Crystal record: Mn2Hg2OF6 (Fd-3m)

The starting structure is that of Hg2Ni2OF6 (Fd-3m), with Ni replaced by Mn.

VASP relaxed the atoms and the lattice in PBE+U, with PBE PAW potentials (O, F, Mn_pv, Hg), a 520 eV cutoff, Gaussian smearing of 0.05 eV, U = 3.9 eV on Mn d and 4×4×4 k-points along the computed cell's own vectors. r2SCAN was run once at that geometry, with no U, from the same starting spins. The spins are collinear and spin–orbit coupling is left out, so no moment has an orbital part. An atom's moment is the part within a sphere round it, so the atoms' moments needn't add up to the cell's. In a test, such moments on V to Ni lay typically 0.2 to 0.4 μB from measured ordered moments. In a test, a search of spin orders like the one below ended with antiparallel spins for three in four known antiferromagnets, and with parallel ones for seven in eight ferromagnets.

Computing times, on virtual CPUs of a shared Intel Xeon server
Method | k-points | Work | Runs | Total CPU time
PBE+U (VASP) | 4×4×4 | 1 cell of 22 atoms, relaxed | 7 | 4.7 h
r2SCAN (VASP) | 4×4×4 | 1 cell of 22 atoms, fixed geometry | 1 | 76 min
A total includes any relaxation, mostly from another method's geometry, and further runs for band edges, spin states, other properties or references, whose cells and meshes can differ.

In a metal, r2SCAN tends to overstate moments. The PBE+U formation energy is against the pure elements, each relaxed by the same method but with no U on Mn. It includes the fitted corrections of Wang et al. (2021) that the Materials Project uses: −0.687 eV for each O, −0.462 eV for each F and −1.668 eV for each Mn. In a test on known compounds, such values lay typically 0.05 eV per atom from measured enthalpies, and over 0.18 in one case of ten. It doesn't show whether the crystal is stable against other compounds.

The crystal is cubic (Fd-3m). Its 22-atom cell in extended XYZ format, in Å:
22
Lattice="0 5.4293 5.4293 5.4293 0 5.4293 5.4293 5.4293 0" pbc="T T T"
O 2.715 2.715 2.715
O 0 0 0
F 5.429 7.608 5.429
F 8.144 8.144 10.323
F 8.144 8.144 5.965
F 8.144 10.323 8.144
F 5.965 8.144 8.144
F 10.323 8.144 8.144
F 7.608 5.429 5.429
F 5.429 5.429 3.25
F 5.429 5.429 7.608
F 3.25 5.429 5.429
F 8.144 5.965 8.144
F 5.429 3.25 5.429
Mn 6.787 4.072 4.072
Mn 4.072 6.787 4.072
Mn 4.072 4.072 6.787
Mn 6.787 6.787 6.787
Hg 4.072 4.072 1.357
Hg 1.357 1.357 1.357
Hg 1.357 4.072 4.072
Hg 4.072 1.357 4.072

Spin moments in μB, in the same order of atoms:
PBE+U: 0.02 0.02 0.03 0.03 0.03 0.03 0.03 0.03 0.03 0.03 0.03 0.03 0.03 0.03 4.60 4.60 4.60 4.60 0.01 0.01 0.01 0.01
r2SCAN: 0.02 0.02 0.04 0.04 0.04 0.04 0.04 0.04 0.04 0.04 0.04 0.04 0.04 0.04 4.48 4.48 4.48 4.48 0.00 0.00 0.00 0.00

Property | Method and value
Net spin moment of the 22-atom cell | PBE+U gives 19.53 μB, r2SCAN gives 19.27 μB
Formation energy | PBE+U gives −2.210 eV/atom
Volume | PBE+U gives 14.55 Å³ per atom

In PBE+U the state given has parallel spins, and no gap or one of under 0.1 eV. Its spins started with sizes of 5 μB on Mn. The crystal was first relaxed from a start with parallel spins, and two other patterns of signs were then tried at that geometry. The first state is the one given. The nearest other had antiparallel spins that don't cancel, with a net moment of 9.58 μB for this cell, and lay 3 meV per atom of Mn above it. So small a difference leaves the true order open. The relaxation kept the symmetry of the atoms and their starting spins. Any distortions of under 0.02 Å were then averaged out.